Relaxed structures: Ni6GaSi

In Ni6GaSi, one Ni atom in 24 (next to 4 Ga and 8 Ni) was replaced by Co, Cu or Pt. All runs used one cell of 32 atoms, in which the atoms and the lattice relaxed.

Co substituting for Ni (next to 4 Ga and 8 Ni) in Ni6GaSi (P4/mmm), 1 in 24, spin-polarized, relaxed in PBEsol (VASP):
{"group": "I4/mmm", "cell": {"a": 6.99, "c": 13.994}, "sites": [["Co", "2a", 0, 0, 0], ["Ga", "8h", 0.2494, 0.2494, 0.5], ["Ni", "2b", 0, 0, 0.5], ["Ni", "4c", 0, 0.5, 0], ["Ni", "4d", 0, 0.5, 0.25], ["Ni", "4e", 0, 0, 0.2501], ["Ni", "16n", 0, 0.2498, 0.1287], ["Ni", "16n", 0, 0.2503, 0.371], ["Si", "8f", 0.25, 0.25, 0.25]]}

Cu substituting for Ni (next to 4 Ga and 8 Ni) in Ni6GaSi (P4/mmm), 1 in 24, spin-polarized, relaxed in PBEsol (VASP):
{"group": "I4/mmm", "cell": {"a": 7.015, "c": 13.932}, "sites": [["Cu", "2a", 0, 0, 0], ["Ga", "8h", 0.247, 0.247, 0.5], ["Ni", "2b", 0, 0, 0.5], ["Ni", "4c", 0, 0.5, 0], ["Ni", "4d", 0, 0.5, 0.25], ["Ni", "4e", 0, 0, 0.2495], ["Ni", "16n", 0, 0.2498, 0.3706], ["Ni", "16n", 0, 0.2506, 0.1289], ["Si", "8f", 0.25, 0.25, 0.25]]}

Pt substituting for Ni (next to 4 Ga and 8 Ni) in Ni6GaSi (P4/mmm), 1 in 24, spin-polarized, relaxed in PBEsol (VASP):
{"group": "I4/mmm", "cell": {"a": 7.031, "c": 14.061}, "sites": [["Ga", "8h", 0.244, 0.244, 0.5], ["Ni", "2b", 0, 0, 0.5], ["Ni", "4c", 0, 0.5, 0], ["Ni", "4d", 0, 0.5, 0.25], ["Ni", "4e", 0, 0, 0.2504], ["Ni", "16n", 0, 0.2497, 0.3703], ["Ni", "16n", 0, 0.2535, 0.1316], ["Pt", "2a", 0, 0, 0], ["Si", "8f", 0.25, 0.25, 0.25]]}
